Relaxed structures: La2Zn3Ge

In La2Zn3Ge, every Zn atom was replaced by Cu, Ga or In. Each began in the structure of La2Zn3Ge, and the atoms and the lattice relaxed within its symmetry.

La2Zn3Ge (Pmm2), relaxed in AM05 (VASP):
{"group": "Pmm2", "cell": {"a": 4.121, "b": 4.313, "c": 7.623}, "sites": [["Ge", "1d", 0.5, 0.5, 0.1472], ["La", "1a", 0, 0, 0.999], ["La", "1b", 0, 0.5, 0.4735], ["Zn", "1c", 0.5, 0, 0.3223], ["Zn", "1c", 0.5, 0, 0.6548], ["Zn", "1d", 0.5, 0.5, 0.8154]]}

La2Zn3Ge (Pmm2), relaxed in SOGGA11 (VASP):
{"group": "Pmm2", "cell": {"a": 4.293, "b": 4.421, "c": 7.786}, "sites": [["Ge", "1d", 0.5, 0.5, 0.1451], ["La", "1a", 0, 0, 0.0051], ["La", "1b", 0, 0.5, 0.4723], ["Zn", "1c", 0.5, 0, 0.3226], ["Zn", "1c", 0.5, 0, 0.6544], ["Zn", "1d", 0.5, 0.5, 0.8125]]}

La2Zn3Ge (Pmm2), relaxed in r2SCAN+SOC (our DFT code):
{"group": "Pmm2", "cell": {"a": 4.233, "b": 4.335, "c": 7.665}, "sites": [["Ge", "1d", 0.5, 0.5, 0.1465], ["La", "1a", 0, 0, 0.9997], ["La", "1b", 0, 0.5, 0.4734], ["Zn", "1c", 0.5, 0, 0.3232], ["Zn", "1c", 0.5, 0, 0.6555], ["Zn", "1d", 0.5, 0.5, 0.8138]]}

La2Zn3Ge (Pmm2), relaxed in LDA (CP2K):
{"group": "Pmm2", "cell": {"a": 4.133, "b": 4.251, "c": 7.518}, "sites": [["Ge", "1d", 0.5, 0.5, 0.1473], ["La", "1a", 0, 0, 0.9974], ["La", "1b", 0, 0.5, 0.4756], ["Zn", "1c", 0.5, 0, 0.3223], ["Zn", "1c", 0.5, 0, 0.6542], ["Zn", "1d", 0.5, 0.5, 0.8153]]}

La2Cu3Ge (Pmm2), relaxed in PBEsol (our DFT code):
{"group": "Pmm2", "cell": {"a": 4.03, "b": 4.173, "c": 7.402}, "sites": [["Cu", "1c", 0.5, 0, 0.317], ["Cu", "1c", 0.5, 0, 0.6474], ["Cu", "1d", 0.5, 0.5, 0.8214], ["Ge", "1d", 0.5, 0.5, 0.1543], ["La", "1a", 0, 0, 0.9886], ["La", "1b", 0, 0.5, 0.4835]]}

La2Cu3Ge (Pmm2), relaxed in AM05 (VASP):
{"group": "Pmm2", "cell": {"a": 4.025, "b": 4.181, "c": 7.42}, "sites": [["Cu", "1c", 0.5, 0, 0.3165], ["Cu", "1c", 0.5, 0, 0.6472], ["Cu", "1d", 0.5, 0.5, 0.8219], ["Ge", "1d", 0.5, 0.5, 0.1543], ["La", "1a", 0, 0, 0.9894], ["La", "1b", 0, 0.5, 0.4829]]}

La2Cu3Ge (Pmm2), relaxed in SOGGA11 (VASP):
{"group": "Pmm2", "cell": {"a": 4.127, "b": 4.262, "c": 7.613}, "sites": [["Cu", "1c", 0.5, 0, 0.3179], ["Cu", "1c", 0.5, 0, 0.6469], ["Cu", "1d", 0.5, 0.5, 0.8208], ["Ge", "1d", 0.5, 0.5, 0.1523], ["La", "1a", 0, 0, 0.9944], ["La", "1b", 0, 0.5, 0.4797]]}

La2Cu3Ge (Pmm2), relaxed in r2SCAN+SOC (our DFT code):
{"group": "Pmm2", "cell": {"a": 4.111, "b": 4.205, "c": 7.481}, "sites": [["Cu", "1c", 0.5, 0, 0.317], ["Cu", "1c", 0.5, 0, 0.6472], ["Cu", "1d", 0.5, 0.5, 0.8208], ["Ge", "1d", 0.5, 0.5, 0.154], ["La", "1a", 0, 0, 0.9905], ["La", "1b", 0, 0.5, 0.4826]]}

La2Cu3Ge (Pmm2), relaxed in OFR2 (VASP):
{"group": "Pmm2", "cell": {"a": 4.061, "b": 4.177, "c": 7.412}, "sites": [["Cu", "1c", 0.5, 0, 0.3176], ["Cu", "1c", 0.5, 0, 0.6476], ["Cu", "1d", 0.5, 0.5, 0.8202], ["Ge", "1d", 0.5, 0.5, 0.1537], ["La", "1a", 0, 0, 0.99], ["La", "1b", 0, 0.5, 0.483]]}

La2Cu3Ge (Pmm2), relaxed in HSE06 (our DFT code):
{"group": "Pmm2", "cell": {"a": 4.09, "b": 4.228, "c": 7.644}, "sites": [["Cu", "1c", 0.5, 0, 0.3153], ["Cu", "1c", 0.5, 0, 0.6451], ["Cu", "1d", 0.5, 0.5, 0.8256], ["Ge", "1d", 0.5, 0.5, 0.1548], ["La", "1a", 0, 0, 0.9939], ["La", "1b", 0, 0.5, 0.4774]]}

La2Cu3Ge (Pmm2), relaxed in LDA (CP2K):
{"group": "Pmm2", "cell": {"a": 4.024, "b": 4.141, "c": 7.345}, "sites": [["Cu", "1c", 0.5, 0, 0.3164], ["Cu", "1c", 0.5, 0, 0.647], ["Cu", "1d", 0.5, 0.5, 0.8217], ["Ge", "1d", 0.5, 0.5, 0.1546], ["La", "1a", 0, 0, 0.9875], ["La", "1b", 0, 0.5, 0.4849]]}

La2Ga3Ge (Pmm2), relaxed in PBEsol (our DFT code):
{"group": "Pmm2", "cell": {"a": 4.253, "b": 4.359, "c": 7.352}, "sites": [["Ga", "1b", 0, 0.5, 0.3446], ["Ga", "1b", 0, 0.5, 0.6766], ["Ga", "1d", 0.5, 0.5, 0.186], ["Ge", "1d", 0.5, 0.5, 0.8509], ["La", "1a", 0, 0, 0.0101], ["La", "1c", 0.5, 0, 0.5196]]}

La2Ga3Ge (Pmm2), relaxed in AM05 (VASP):
{"group": "Pmm2", "cell": {"a": 4.253, "b": 4.355, "c": 7.353}, "sites": [["Ga", "1b", 0, 0.5, 0.3446], ["Ga", "1b", 0, 0.5, 0.6768], ["Ga", "1d", 0.5, 0.5, 0.1859], ["Ge", "1d", 0.5, 0.5, 0.8509], ["La", "1a", 0, 0, 0.0101], ["La", "1c", 0.5, 0, 0.5196]]}

La2Ga3Ge (Pmm2), relaxed in SOGGA11 (VASP):
{"group": "Pmm2", "cell": {"a": 4.328, "b": 4.492, "c": 7.493}, "sites": [["Ga", "1b", 0, 0.5, 0.3416], ["Ga", "1b", 0, 0.5, 0.6739], ["Ga", "1d", 0.5, 0.5, 0.1863], ["Ge", "1d", 0.5, 0.5, 0.8514], ["La", "1a", 0, 0, 0.0009], ["La", "1c", 0.5, 0, 0.5338]]}

La2Ga3Ge (Pmm2), relaxed in r2SCAN+SOC (our DFT code):
{"group": "Pmm2", "cell": {"a": 4.267, "b": 4.481, "c": 7.378}, "sites": [["Ga", "1b", 0, 0.5, 0.3444], ["Ga", "1b", 0, 0.5, 0.6764], ["Ga", "1d", 0.5, 0.5, 0.1862], ["Ge", "1d", 0.5, 0.5, 0.8512], ["La", "1a", 0, 0, 0.0105], ["La", "1c", 0.5, 0, 0.5193]]}

La2Ga3Ge (Pmm2), relaxed in HSE06 (our DFT code):
{"group": "Pmm2", "cell": {"a": 4.273, "b": 4.45, "c": 7.404}, "sites": [["Ga", "1b", 0, 0.5, 0.3446], ["Ga", "1b", 0, 0.5, 0.6763], ["Ga", "1d", 0.5, 0.5, 0.1857], ["Ge", "1d", 0.5, 0.5, 0.8513], ["La", "1a", 0, 0, 0.0107], ["La", "1c", 0.5, 0, 0.5191]]}

La2In3Ge (Pmm2), unstable to distortion according to a learned potential, relaxed in PBEsol (our DFT code):
{"group": "Pmm2", "cell": {"a": 4.23, "b": 4.684, "c": 8.063}, "sites": [["Ge", "1d", 0.5, 0.5, 0.1537], ["In", "1c", 0.5, 0, 0.3132], ["In", "1c", 0.5, 0, 0.6531], ["In", "1d", 0.5, 0.5, 0.8264], ["La", "1a", 0, 0, 0.9978], ["La", "1b", 0, 0.5, 0.4678]]}

La2In3Ge (Pmm2), unstable to distortion according to a learned potential, relaxed in AM05 (VASP):
{"group": "Pmm2", "cell": {"a": 4.208, "b": 4.695, "c": 8.08}, "sites": [["Ge", "1d", 0.5, 0.5, 0.1538], ["In", "1c", 0.5, 0, 0.313], ["In", "1c", 0.5, 0, 0.653], ["In", "1d", 0.5, 0.5, 0.8266], ["La", "1a", 0, 0, 0.9979], ["La", "1b", 0, 0.5, 0.4677]]}

La2In3Ge (Pmm2), unstable to distortion according to a learned potential, relaxed in r2SCAN+SOC (our DFT code):
{"group": "Pmm2", "cell": {"a": 4.449, "b": 4.677, "c": 8.046}, "sites": [["Ge", "1d", 0.5, 0.5, 0.1526], ["In", "1c", 0.5, 0, 0.3136], ["In", "1c", 0.5, 0, 0.6542], ["In", "1d", 0.5, 0.5, 0.8256], ["La", "1a", 0, 0, 0.9968], ["La", "1b", 0, 0.5, 0.4694]]}

La2In3Ge (Pmm2), unstable to distortion according to a learned potential, relaxed in HSE06 (our DFT code):
{"group": "Pmm2", "cell": {"a": 4.424, "b": 4.671, "c": 8.049}, "sites": [["Ge", "1d", 0.5, 0.5, 0.1518], ["In", "1c", 0.5, 0, 0.3143], ["In", "1c", 0.5, 0, 0.6544], ["In", "1d", 0.5, 0.5, 0.8252], ["La", "1a", 0, 0, 0.9967], ["La", "1b", 0, 0.5, 0.4698]]}

La2Cu3Ge (Pmm2), held on the lattice of La2Zn3Ge, relaxed in r2SCAN (our DFT code):
{"group": "Pmm2", "cell": {"a": 4.238, "b": 4.333, "c": 7.664}, "sites": [["Cu", "1c", 0.5, 0, 0.3159], ["Cu", "1c", 0.5, 0, 0.647], ["Cu", "1d", 0.5, 0.5, 0.8205], ["Ge", "1d", 0.5, 0.5, 0.1538], ["La", "1a", 0, 0, 0.9944], ["La", "1b", 0, 0.5, 0.4805]]}

La2Cu3Ge (Pmm2), held on the lattice of La2Zn3Ge, relaxed in PBEsol (our DFT code):
{"group": "Pmm2", "cell": {"a": 4.124, "b": 4.306, "c": 7.605}, "sites": [["Cu", "1c", 0.5, 0, 0.316], ["Cu", "1c", 0.5, 0, 0.647], ["Cu", "1d", 0.5, 0.5, 0.8213], ["Ge", "1d", 0.5, 0.5, 0.1541], ["La", "1a", 0, 0, 0.9923], ["La", "1b", 0, 0.5, 0.4814]]}

La2Cu3Ge (Pmm2), held on the lattice of La2Zn3Ge, relaxed in AM05 (VASP):
{"group": "Pmm2", "cell": {"a": 4.122, "b": 4.312, "c": 7.623}, "sites": [["Cu", "1c", 0.5, 0, 0.3155], ["Cu", "1c", 0.5, 0, 0.6466], ["Cu", "1d", 0.5, 0.5, 0.822], ["Ge", "1d", 0.5, 0.5, 0.1541], ["La", "1a", 0, 0, 0.9934], ["La", "1b", 0, 0.5, 0.4805]]}

La2Cu3Ge (Pmm2), held on the lattice of La2Zn3Ge, relaxed in SOGGA11 (VASP):
{"group": "Pmm2", "cell": {"a": 4.285, "b": 4.42, "c": 7.808}, "sites": [["Cu", "1c", 0.5, 0, 0.3172], ["Cu", "1c", 0.5, 0, 0.6478], ["Cu", "1d", 0.5, 0.5, 0.8206], ["Ge", "1d", 0.5, 0.5, 0.152], ["La", "1a", 0, 0, 0.0005], ["La", "1b", 0, 0.5, 0.474]]}

La2Cu3Ge (Pmm2), held on the lattice of La2Zn3Ge, relaxed in r2SCAN+SOC (our DFT code):
{"group": "Pmm2", "cell": {"a": 4.233, "b": 4.335, "c": 7.665}, "sites": [["Cu", "1c", 0.5, 0, 0.3159], ["Cu", "1c", 0.5, 0, 0.647], ["Cu", "1d", 0.5, 0.5, 0.8205], ["Ge", "1d", 0.5, 0.5, 0.1538], ["La", "1a", 0, 0, 0.9944], ["La", "1b", 0, 0.5, 0.4806]]}

La2Cu3Ge (Pmm2), held on the lattice of La2Zn3Ge, relaxed in HSE06 (our DFT code):
{"group": "Pmm2", "cell": {"a": 4.204, "b": 4.379, "c": 7.745}, "sites": [["Cu", "1c", 0.5, 0, 0.3133], ["Cu", "1c", 0.5, 0, 0.6458], ["Cu", "1d", 0.5, 0.5, 0.8252], ["Ge", "1d", 0.5, 0.5, 0.1543], ["La", "1a", 0, 0, 0.9986], ["La", "1b", 0, 0.5, 0.4749]]}
